Relaxed structures: MgCo3O4

In MgCo3O4, one Co atom in 12 (site 1 of 2) was replaced by Al, Fe or Ni. All runs used one cell of 32 atoms, in which the atoms and the lattice relaxed.

Al substituting for Co (site 1 of 2) in MgCo3O4 (P2/m), 1 in 12, spin-polarized, relaxed in PBEsol:
32
Lattice="-5.8159 0 0 0 -6.0004 0.0281 2.9079 0.6999 8.2178" pbc="T T T"
Mg -2.898 -5.993 0.039
Mg -0.01 -5.993 0.039
O -4.362 -4.478 0.149
O -1.454 -1.485 0.067
Al -4.362 -4.446 2.083
O -3 -3.071 2.053
O 0.092 -3.071 2.053
Co -1.454 -1.577 2.14
O -3.031 0.167 2.09
O 0.123 0.167 2.09
Co -1.454 -4.524 2.176
Co -4.362 -1.482 2.155
O -4.362 -4.302 3.98
O -1.454 -4.114 4.137
Co -2.947 -2.678 4.111
Co 0.039 -2.678 4.111
O -1.454 -1.213 4.089
O 1.454 -1.165 4.132
Co -2.83 0.298 4.184
Co -0.078 0.298 4.184
Co -1.454 -3.771 6.124
Co 1.454 -3.793 6.051
Co -1.454 -0.773 6.056
Co 1.454 -0.784 6.105
O -2.905 -5.297 6.197
O -0.003 -5.297 6.197
O -2.912 -2.312 6.153
O 0.004 -2.312 6.153
O 1.454 -3.788 8.224
Mg 0.012 -2.279 8.204
Mg 2.896 -2.279 8.204
O -1.454 -0.785 8.201

Fe substituting for Co (site 1 of 2) in MgCo3O4 (P2/m), 1 in 12, spin-polarized, relaxed in PBEsol:
32
Lattice="-5.727 0 0 0 -6.0655 0.009 2.8635 0.7334 8.2742" pbc="T T T"
O -4.295 -4.556 0.024
O -1.432 -4.559 0.015
O -4.295 -1.527 0.019
O -1.432 -1.525 0.006
O -2.865 -3.037 2.079
O 0.002 -3.037 2.079
O -2.87 0.001 2.061
O 0.007 0.001 2.061
Fe -4.295 -4.583 2.195
Co -1.432 -4.573 2.165
Co -4.295 -1.548 2.151
Co -1.432 -1.542 2.166
Co -2.878 -5.662 4.104
Co 0.014 -5.662 4.104
O -1.432 -4.157 4.138
Co -2.849 -2.627 4.142
Co -0.014 -2.627 4.142
O -4.295 -1.127 4.137
O 1.432 -4.128 4.156
O -1.432 -1.107 4.156
Co -1.432 -3.817 6.133
Co 1.432 -3.814 6.146
Co 1.432 -0.78 6.14
O -2.857 -5.36 6.186
O -0.007 -5.36 6.186
O -2.863 -2.318 6.197
O -0.001 -2.318 6.197
Co -1.432 -0.793 6.172
Mg 0.004 -2.307 8.275
Mg 2.859 -2.307 8.275
Mg -2.866 0.721 8.26
Mg 0.003 0.721 8.26

Ni substituting for Co (site 1 of 2) in MgCo3O4 (P2/m), 1 in 12, spin-polarized, relaxed in PBEsol:
32
Lattice="-5.7709 0 0 0 -6.0229 0.0186 2.8854 0.7156 8.2358" pbc="T T T"
Mg -2.885 -6.009 0.031
Mg -0.001 -6.009 0.031
O -1.443 -1.491 0.013
Ni -4.328 -4.481 2.066
O -2.885 -2.987 2.083
O 0 -2.987 2.083
Co -4.328 -1.497 2.149
Co -1.443 -1.498 2.122
O -2.899 0.047 2.098
O 0.013 0.047 2.098
Co -1.443 -4.527 2.166
O -4.328 -4.261 4.081
O -1.443 -4.159 4.145
Co -2.923 -2.699 4.128
Co 0.038 -2.699 4.128
O -1.443 -1.217 4.112
O 1.443 -1.157 4.137
Co -2.833 0.307 4.179
Co -0.052 0.307 4.179
Co -1.443 -3.768 6.119
Co 1.443 -3.787 6.077
Co -1.443 -0.757 6.066
Co 1.443 -0.772 6.109
O -2.886 -5.305 6.195
O 0 -5.305 6.195
O -2.894 -2.303 6.17
O 0.009 -2.303 6.17
O -1.443 -3.789 8.234
O 1.443 -3.791 8.244
Mg 0.004 -2.284 8.243
Mg 2.881 -2.284 8.243
O -1.443 -0.779 8.214
